Relaxed structures: Co3Ni3Cu

Films of Co3Ni3Cu were cut with (0001) or (10-10) faces. Each has the bulk's composition, and bare surfaces. Indices refer to the conventional cell of the ordered crystal (P63/m). The in-plane lattice was held at the bulk's, and all atoms relaxed.

The (0001) surface of Co3Ni3Cu (P63/m), 10.0 Å film, spin-polarized, relaxed in r2SCAN:
35
Lattice="6.5686 0 0 -3.2843 5.6886 0 0 0 21.0271" pbc="T T F"
Cu 3.284 1.896 6.371
Co 0.923 2.723 6.527
Co -1.387 3.528 6.527
Co 0.465 5.126 6.527
Ni 1.391 0.283 6.559
Ni 5.628 1.063 6.559
Ni 2.834 4.342 6.559
Co 2.833 0.565 8.473
Ni 0.459 1.342 8.522
Co 4.663 2.171 8.473
Co 2.357 2.953 8.473
Cu 0 3.792 8.517
Ni -2.352 4.62 8.522
Ni 1.893 5.415 8.522
Ni 1.4 0.275 10.514
Ni 5.631 1.075 10.514
Cu 3.284 1.896 10.514
Co 0.939 2.73 10.514
Co -1.39 3.51 10.514
Ni 2.822 4.339 10.514
Co 0.451 5.137 10.514
Ni 0.459 1.342 12.505
Cu 0 3.792 12.51
Ni -2.352 4.62 12.505
Ni 1.893 5.415 12.505
Co 2.833 0.565 12.554
Co 4.663 2.171 12.554
Co 2.357 2.953 12.554
Ni 1.391 0.283 14.468
Ni 5.628 1.063 14.468
Co 0.923 2.723 14.5
Co -1.387 3.528 14.5
Ni 2.834 4.342 14.468
Co 0.465 5.126 14.5
Cu 3.284 1.896 14.656

The (0001) surface of Co3Ni3Cu (P63/m), 10.0 Å film, spin-polarized, relaxed in PBEsol:
35
Lattice="6.5131 0 0 -3.2565 5.6405 0 0 0 21.0271" pbc="T T F"
Cu 3.257 1.88 6.381
Ni 1.398 0.258 6.549
Ni 5.59 1.082 6.549
Ni 2.781 4.301 6.549
Co 0.917 2.697 6.558
Co -1.379 3.498 6.558
Co 0.462 5.086 6.558
Co 2.812 0.561 8.478
Ni 0.475 1.334 8.52
Co 4.621 2.154 8.478
Co 2.337 2.925 8.478
Cu 0 3.76 8.527
Ni -2.339 4.562 8.52
Ni 1.864 5.385 8.52
Ni 1.402 0.256 10.514
Ni 5.591 1.086 10.514
Cu 3.257 1.88 10.514
Co 0.932 2.703 10.514
Co -1.382 3.482 10.514
Ni 2.777 4.299 10.514
Co 0.45 5.097 10.514
Co 2.812 0.561 12.549
Ni 0.475 1.334 12.507
Co 4.621 2.154 12.549
Co 2.337 2.925 12.549
Cu 0 3.76 12.5
Ni -2.339 4.562 12.507
Ni 1.864 5.385 12.507
Ni 1.398 0.258 14.478
Ni 5.59 1.082 14.478
Co 0.917 2.697 14.469
Co -1.379 3.498 14.469
Ni 2.781 4.301 14.478
Co 0.462 5.086 14.469
Cu 3.257 1.88 14.646

The (10-10) surface of Co3Ni3Cu (P63/m), 11.3 Å film, spin-polarized, relaxed in r2SCAN:
28
Lattice="6.5686 0 0 0 4.0303 0 0 0 23.7713" pbc="T T F"
Ni 1.421 3.023 6.65
Co 2.747 1.008 6.83
Ni 5.707 3.023 7.356
Ni 0.432 1.008 7.489
Cu 3.377 3.023 8.06
Co 4.729 1.008 8.314
Co 0.963 3.023 8.936
Co 2.359 1.008 9.14
Co 5.193 3.023 9.741
Cu 0.017 1.008 9.987
Ni 2.84 3.023 10.538
Ni 4.222 1.008 10.811
Co 0.464 3.023 11.356
Ni 1.906 1.008 11.595
Ni 4.662 3.023 12.176
Co 6.104 1.008 12.416
Ni 2.346 3.023 12.96
Ni 3.728 1.008 13.233
Cu 6.552 3.023 13.784
Co 1.375 1.008 14.031
Co 4.21 3.023 14.631
Co 5.606 1.008 14.835
Co 1.84 3.023 15.457
Cu 3.192 1.008 15.712
Ni 6.136 3.023 16.282
Ni 0.861 1.008 16.416
Co 3.822 3.023 16.941
Ni 5.148 1.008 17.121

The (10-10) surface of Co3Ni3Cu (P63/m), 11.3 Å film, spin-polarized, relaxed in PBEsol:
28
Lattice="6.5131 0 0 0 4.0135 0 0 0 23.7713" pbc="T T F"
Ni 1.436 3.01 6.687
Co 2.731 1.003 6.899
Ni 5.646 3.01 7.397
Ni 0.429 1.003 7.539
Cu 3.344 3.01 8.113
Co 4.654 1.003 8.364
Co 0.941 3.01 8.957
Co 2.32 1.003 9.152
Co 5.148 3.01 9.75
Cu 0.007 1.003 10.005
Ni 2.783 3.01 10.558
Ni 4.166 1.003 10.789
Co 0.453 3.01 11.352
Ni 1.868 1.003 11.629
Ni 4.645 3.01 12.143
Co 6.06 1.003 12.419
Ni 2.347 3.01 12.982
Ni 3.73 1.003 13.213
Cu 6.506 3.01 13.766
Co 1.365 1.003 14.022
Co 4.193 3.01 14.619
Co 5.572 1.003 14.814
Co 1.859 3.01 15.407
Cu 3.169 1.003 15.658
Ni 6.084 3.01 16.232
Ni 0.867 1.003 16.374
Co 3.782 3.01 16.873
Ni 5.077 1.003 17.085
